Relaxed structures from a DFT study of interstitial Li in La2O3 (Ia-3)

They can include metastable forms and reference structures, such as a clean host or a free molecule. Learned potentials proposed many of the starting structures, and made any amorphous part.

A periodic cell (La32LiO48, net moment 1 μB), relaxed in HSE06:
81
Lattice="0 0 -11.3787 0 11.3787 0 11.3787 0 0" pbc="T T T"
La 2.833 8.85 -11.363
O 7.274 4.205 -10.252
O 4.132 1.465 -10.241
O 1.559 7.157 -10.221
O 9.737 9.864 -10.233
O 1.139 4.109 -9.936
O 9.872 6.76 -9.918
O 6.819 7.265 -9.905
O 4.509 9.8 -9.92
O 7.166 1.178 -9.825
O 10.382 1.392 -9.817
O 4.214 4.514 -9.807
O 1.367 10.325 -9.696
La 5.703 2.875 -8.885
La 11.269 8.393 -8.835
La 3.256 0.001 -8.543
La 2.507 5.686 -8.542
La 8.214 5.757 -8.481
Li 0.311 11.351 -8.526
La 8.805 11.372 -8.541
La 11.344 2.91 -8.198
La 5.669 8.507 -8.184
O 1.365 1.066 -7.389
O 9.867 4.487 -7.282
O 4.198 6.841 -7.276
O 10.451 10.06 -7.303
O 7.173 10.187 -7.271
O 4.517 1.584 -7.162
O 6.817 4.123 -7.154
O 1.21 7.256 -7.172
O 1.559 4.204 -6.879
O 9.741 1.489 -6.844
O 7.157 7.169 -6.786
O 4.124 9.912 -6.844
La 11.282 5.761 -5.755
La 8.576 8.811 -5.757
La 2.843 2.527 -5.701
La 8.496 3.177 -5.697
La 5.647 5.687 -5.686
La 2.812 8.211 -5.699
La 5.696 11.354 -5.678
La 11.323 0.063 -5.596
O 7.249 1.446 -4.519
O 4.058 4.199 -4.529
O 9.748 7.163 -4.471
O 1.559 9.938 -4.511
O 1.188 1.624 -4.24
O 10.175 4.109 -4.238
O 4.476 7.263 -4.219
O 6.838 9.764 -4.245
O 4.221 1.147 -4.119
O 7.106 4.516 -4.096
O 1.424 6.864 -4.124
O 9.892 10.2 -4.128
La 5.665 2.841 -3.174
La 11.361 8.512 -3.179
La 3.138 5.685 -2.856
La 8.17 11.35 -2.868
La 8.836 5.675 -2.849
La 2.523 11.372 -2.85
La 11.366 2.858 -2.536
La 5.667 8.517 -2.528
O 9.891 1.151 -1.601
O 1.449 4.502 -1.607
O 7.111 6.834 -1.593
O 4.218 10.216 -1.581
O 6.86 1.598 -1.456
O 4.496 4.099 -1.468
O 10.197 7.262 -1.484
O 1.179 9.747 -1.457
O 1.557 1.433 -1.185
O 9.786 4.192 -1.169
O 4.064 7.156 -1.15
O 7.246 9.911 -1.186
La 11.328 11.304 -0.093
La 8.528 2.499 -0.013
La 2.818 3.153 -0.007
La 5.676 5.674 -0.001
La 11.368 5.684 -0.038
La 8.504 8.172 -0.016
La 5.686 11.374 -0.024

A periodic cell (La32LiO48, charge +1), relaxed in DD-RSH-CAM:
81
Lattice="0 0 -11.3787 0 11.3787 0 11.3787 0 0" pbc="T T T"
O 4.12 1.46 -10.234
O 7.261 4.201 -10.236
O 1.564 7.173 -10.217
O 9.752 9.878 -10.227
O 1.13 4.125 -9.926
O 6.82 7.25 -9.919
O 4.505 9.798 -9.921
O 7.161 1.176 -9.822
O 10.373 1.399 -9.815
O 4.201 4.514 -9.81
O 9.882 6.812 -9.819
O 1.351 10.307 -9.692
La 5.676 2.856 -8.895
La 11.339 8.448 -8.892
La 2.497 5.682 -8.541
La 8.159 5.683 -8.542
Li 0.295 11.365 -8.535
La 3.253 11.371 -8.543
La 8.798 11.372 -8.542
La 11.341 2.915 -8.193
La 5.675 8.507 -8.192
O 1.351 1.055 -7.391
O 9.882 4.551 -7.267
O 4.203 6.849 -7.275
O 10.38 9.973 -7.273
O 7.163 10.19 -7.262
O 4.504 1.566 -7.164
O 6.819 4.114 -7.167
O 1.127 7.239 -7.159
O 9.752 1.488 -6.857
O 1.564 4.193 -6.867
O 4.122 9.904 -6.851
O 7.261 7.165 -6.849
La 2.85 2.514 -5.694
La 8.498 3.187 -5.696
La 5.668 5.693 -5.69
La 11.361 5.676 -5.678
La 2.813 8.201 -5.702
La 8.518 8.875 -5.687
La 5.681 11.365 -5.683
La 11.324 0.049 -5.598
O 7.246 1.451 -4.523
O 4.081 4.206 -4.544
O 9.783 7.159 -4.549
O 1.55 9.927 -4.516
O 1.178 1.609 -4.245
O 10.188 4.101 -4.226
O 4.49 7.265 -4.234
O 6.861 9.77 -4.248
O 4.221 1.156 -4.122
O 7.12 4.526 -4.112
O 1.441 6.848 -4.117
O 9.888 10.201 -4.117
La 5.673 2.849 -3.182
La 11.37 8.509 -3.188
La 3.159 5.682 -2.852
La 8.845 5.684 -2.856
La 2.517 11.371 -2.854
La 8.166 11.372 -2.852
La 11.37 2.854 -2.517
La 5.672 8.515 -2.521
O 9.889 1.161 -1.588
O 1.441 4.515 -1.591
O 7.12 6.839 -1.593
O 4.221 10.211 -1.585
O 6.86 1.595 -1.456
O 4.49 4.1 -1.473
O 10.187 7.262 -1.479
O 1.175 9.757 -1.46
O 1.551 1.436 -1.19
O 9.781 4.207 -1.16
O 4.08 7.158 -1.162
O 7.247 9.914 -1.184
La 11.325 11.319 -0.104
La 8.519 2.49 -0.017
La 2.814 3.164 -0.006
La 5.665 5.67 -0.015
La 11.362 5.688 -0.029
La 8.497 8.18 -0.01
La 2.851 8.853 -0.013
La 5.679 11.376 -0.024

A periodic cell (La32LiO48, net moment 1 μB), relaxed in DD-RSH-CAM:
81
Lattice="0 0 -11.3787 0 11.3787 0 11.3787 0 0" pbc="T T T"
La 2.832 8.857 -11.362
O 7.269 4.203 -10.253
O 4.134 1.468 -10.242
O 1.555 7.161 -10.217
O 9.738 9.861 -10.231
O 1.143 4.112 -9.937
O 9.869 6.76 -9.92
O 6.824 7.262 -9.9
O 4.507 9.801 -9.919
O 7.168 1.18 -9.828
O 10.382 1.386 -9.812
O 4.214 4.513 -9.809
O 1.366 10.331 -9.694
La 5.703 2.874 -8.896
La 11.267 8.391 -8.841
La 3.262 0.001 -8.544
La 2.502 5.686 -8.542
La 8.209 5.76 -8.477
Li 0.324 11.34 -8.517
La 8.812 11.372 -8.542
La 11.346 2.908 -8.195
La 5.67 8.507 -8.177
O 1.362 1.062 -7.39
O 9.867 4.486 -7.28
O 4.199 6.842 -7.274
O 10.467 10.072 -7.316
O 7.179 10.18 -7.265
O 4.513 1.583 -7.164
O 6.821 4.128 -7.16
O 1.214 7.252 -7.17
O 1.56 4.203 -6.885
O 9.74 1.492 -6.844
O 7.155 7.17 -6.784
O 4.13 9.91 -6.846
La 11.282 5.761 -5.755
La 8.577 8.818 -5.759
La 2.841 2.519 -5.701
La 8.497 3.184 -5.696
La 5.649 5.686 -5.684
La 2.812 8.205 -5.699
La 5.695 11.355 -5.677
La 11.321 0.064 -5.594
O 7.247 1.446 -4.514
O 4.058 4.193 -4.528
O 9.748 7.162 -4.469
O 1.557 9.938 -4.506
O 1.189 1.624 -4.239
O 10.168 4.114 -4.236
O 4.473 7.258 -4.22
O 6.838 9.767 -4.244
O 4.221 1.148 -4.12
O 7.102 4.512 -4.096
O 1.425 6.87 -4.126
O 9.885 10.193 -4.136
La 5.664 2.84 -3.178
La 11.361 8.51 -3.185
La 3.146 5.684 -2.857
La 8.164 11.349 -2.867
La 8.838 5.675 -2.85
La 2.518 11.375 -2.848
La 11.366 2.86 -2.53
La 5.668 8.516 -2.524
O 9.889 1.156 -1.6
O 1.45 4.501 -1.608
O 7.11 6.838 -1.589
O 4.217 10.212 -1.58
O 6.865 1.597 -1.455
O 4.493 4.103 -1.47
O 10.194 7.259 -1.486
O 1.181 9.748 -1.456
O 1.554 1.437 -1.189
O 9.787 4.192 -1.172
O 4.063 7.161 -1.153
O 7.242 9.91 -1.19
La 11.327 11.305 -0.093
La 8.527 2.493 -0.012
La 2.82 3.161 -0.009
La 5.676 5.673 -0.001
La 11.367 5.682 -0.038
La 8.503 8.167 -0.015
La 5.683 11.373 -0.024
